Relaxed structures: WPt3Ni

Films of WPt3Ni were cut with (001), (010) or (110) faces. Each has the bulk's composition, and bare surfaces. Indices refer to the conventional cell of the ordered crystal (C2/c). The in-plane lattice was held at the bulk's, and all atoms relaxed.

WPt3Ni (C2/c), relaxed in PBEsol:
{"group": "C2/c", "cell": {"a": 4.692, "b": 13.706, "c": 4.676, "beta": 109.44}, "sites": [["Ni", "4e", 0, 0.3474, 0.75], ["Pt", "4e", 0, 0.0532, 0.25], ["Pt", "4e", 0, 0.2494, 0.25], ["Pt", "4e", 0, 0.4445, 0.25], ["W", "4e", 0, 0.1492, 0.75]]}

The (001) surface of WPt3Ni (C2/c), 8.8 Å film, relaxed in r2SCAN:
20
Lattice="4.7029 0 0 -2.3515 6.9032 0 0 0 19.6132" pbc="T T F"
Pt 1.838 3.524 6.443
Pt 1.891 6.237 6.445
Pt 1.905 0.832 6.505
Ni -0.384 4.841 6.555
W -0.401 2.106 6.655
W 1.129 4.873 8.573
Pt 3.518 0.752 8.726
Ni 1.152 2.158 8.666
Pt 3.491 3.448 8.725
Pt -1.216 6.139 8.703
Pt 0.44 0.764 10.91
Pt 0.437 3.456 10.888
Ni 2.775 4.745 10.947
Pt 0.409 6.151 10.888
W 2.799 2.031 11.04
W -0.375 4.797 12.958
Ni -0.391 2.062 13.058
Pt 2.022 6.071 13.108
Pt 2.037 0.666 13.168
Pt 2.089 3.379 13.171

The (001) surface of WPt3Ni (C2/c), 8.8 Å film, relaxed in PBEsol:
20
Lattice="4.6917 0 0 -2.3458 6.8531 0 0 0 19.6132" pbc="T T F"
Pt 1.916 0.802 6.524
Pt 1.854 3.485 6.472
Pt 1.907 6.183 6.466
Ni -0.375 4.807 6.573
W -0.389 2.085 6.652
W 1.14 4.829 8.598
Pt 3.518 0.739 8.726
Ni 1.163 2.127 8.687
Pt 3.496 3.421 8.726
Pt -1.202 6.101 8.712
Pt 0.428 0.752 10.901
Pt 0.422 3.432 10.888
Ni 2.755 4.726 10.926
Pt 0.4 6.114 10.888
W 2.778 2.025 11.015
Ni -0.398 2.046 13.04
W -0.384 4.768 12.961
Pt 2.011 0.67 13.147
Pt 2.064 3.368 13.141
Pt 2.002 6.051 13.089

The (010) surface of WPt3Ni (C2/c), 13.7 Å film, relaxed in r2SCAN:
20
Lattice="4.6883 0.0112 0 -1.5579 4.4374 0 0 0 25.2511" pbc="T T F"
Pt 3.516 0.008 6.523
Pt 0.393 2.222 6.527
Ni 2.737 2.227 7.719
W 1.172 0.003 7.851
Pt 3.516 0.008 9.177
Pt 0.393 2.222 9.204
Ni 1.172 0.003 10.469
W 2.737 2.227 10.594
Pt 3.516 0.008 11.844
Pt 0.393 2.222 11.902
Pt 2.737 2.227 13.349
Pt 1.172 0.003 13.407
W 0.393 2.222 14.657
Ni 3.516 0.008 14.782
Pt 2.737 2.227 16.047
Pt 1.172 0.003 16.074
W 3.516 0.008 17.4
Ni 0.393 2.222 17.532
Pt 1.172 0.003 18.728
Pt 2.737 2.227 18.725

The (010) surface of WPt3Ni (C2/c), 13.7 Å film, relaxed in PBEsol:
20
Lattice="4.6756 0.0016 0 -1.5628 4.4238 0 0 0 25.2511" pbc="T T F"
Pt 3.507 0.001 6.568
Pt 0.388 2.212 6.569
Ni 2.725 2.213 7.751
W 1.169 0 7.874
Pt 3.507 0.001 9.206
Pt 0.388 2.212 9.227
Ni 1.169 0 10.499
W 2.725 2.213 10.599
Pt 3.507 0.001 11.859
Pt 0.388 2.212 11.91
Pt 2.725 2.213 13.342
Pt 1.169 0 13.392
W 0.388 2.212 14.652
Ni 3.507 0.001 14.752
Pt 1.169 0 16.045
Pt 2.725 2.213 16.024
W 3.507 0.001 17.377
Ni 0.388 2.212 17.5
Pt 1.169 0 18.683
Pt 2.725 2.213 18.682

The (110) surface of WPt3Ni (C2/c), 8.4 Å film, relaxed in r2SCAN:
20
Lattice="4.6883 0.0034 0 -0.779 7.251 0 0 0 20.9503" pbc="T T F"
Pt -0.441 7.116 6.547
Ni 1.958 5.835 7.015
Pt -0.463 4.631 7.301
W 1.974 3.38 7.931
Pt 4.291 2.064 8.007
Pt 1.953 0.726 8.511
W 3.461 6.648 8.875
Pt 1.123 5.367 9.47
Ni 3.484 4.008 9.804
Pt 1.137 2.78 10.295
Pt 3.537 1.324 10.655
Ni 1.19 0.097 11.147
Pt 2.772 5.989 11.48
W 0.434 4.708 12.075
Pt 2.721 3.379 12.439
Pt 0.383 2.041 12.943
W 2.7 0.725 13.019
Pt -0.33 6.722 13.649
Ni 1.937 5.52 13.936
Pt -0.352 4.237 14.404

The (110) surface of WPt3Ni (C2/c), 8.4 Å film, relaxed in PBEsol:
20
Lattice="4.6756 0.0005 0 -0.7814 7.2012 0 0 0 20.9503" pbc="T T F"
Pt -0.429 7.073 6.575
Ni 1.957 5.804 7.031
Pt -0.449 4.601 7.329
W 1.976 3.354 7.92
Pt 4.288 2.041 8.032
Pt 1.961 0.715 8.525
W 3.466 6.601 8.907
Pt 1.132 5.317 9.471
Ni 3.483 3.98 9.822
Pt 1.138 2.747 10.285
Pt 3.521 1.326 10.665
Ni 1.176 0.093 11.128
Pt 2.745 5.957 11.48
W 0.411 4.674 12.044
Pt 2.697 3.358 12.425
Pt 0.371 2.033 12.919
W 2.683 0.72 13.03
Pt -0.349 6.673 13.621
Ni 1.921 5.471 13.919
Pt -0.369 4.201 14.376
